Computed properties of Y5Sc3As2P6 (R-3m)

Y5Sc3As2P6 was built from Y5Sc3As8 (R-3m) by replacing 75% of the As by P in an ordered pattern.

Method
VASP relaxed the cell in r2SCAN, with PBE PAW potentials (P, Sc_sv, As, Y_sv), a 450 eV cutoff, Gaussian smearing of 0.02 eV. A copy was also relaxed with PBEsol (VASP) and the machine-learned potential PET-OMAD-S.

Computing times, on virtual CPUs of a shared Intel Xeon server
Method | k-points | One run
r2SCAN (VASP) | 4×4×4 | 5.8 min on 2 CPUs
PBEsol (VASP) | 4×4×4 | 3.6 min on 2 CPUs
HSE06 (VASP) | 2×2×2 | 4.6 min on 16 CPUs
PET-OMAD-S | n/a | under 1 s on 1 CPU
One run is the wall time to compute the 16-atom cell from scratch, at fixed geometry with those k-points, plus any analysis of its bands, orbitals and charges, which differs between methods. Semilocal runs correct the energies, forces and stresses of HSE06 (VASP) for a coarse k-mesh, and a single run's time leaves them out.

The formation energy's elemental references include orthorhombic P.

Structure
The crystal is trigonal (R-3m). Its primitive cell in extended XYZ format, in Å:
16
Lattice="3.9552 2.2835 6.4515 -3.9552 2.2835 6.4515 0 -4.567 6.4515" pbc="T T T"
Sc 0 2.284 6.451
Sc -1.978 -1.142 6.451
Sc 1.978 -1.142 6.451
As 0 0 4.939
As 0 0 14.415
P 1.941 -1.12 11.351
P -1.941 1.12 8.004
P 0 2.241 11.351
P 0 -2.241 8.004
P -1.941 -1.12 11.351
P 1.941 1.12 8.004
Y 0 0 0
Y 0 0 9.677
Y 0 -2.284 3.226
Y 1.978 1.142 3.226
Y -1.978 1.142 3.226

Sc has 2 As at 2.74 and 4 P at 2.74 Å.

Properties
Property | r2SCAN | PBEsol | PET-OMAD-S
Formation energy (eV/atom) | −1.775 | −1.576 | −1.586
Volume per atom (Å³) | 21.85 | 20.97 | 21.01
Bulk modulus (GPa) | 91 | 93 | 89
Shear modulus (GPa) | 63 | 60 | 56
Debye temperature from elasticity (K) | 448 | 435 | 421

It has no band gap in r2SCAN. It has none in HSE06 either.

Stability
At 0 K, PET-OMAD-S finds no imaginary vibration at the zone centre.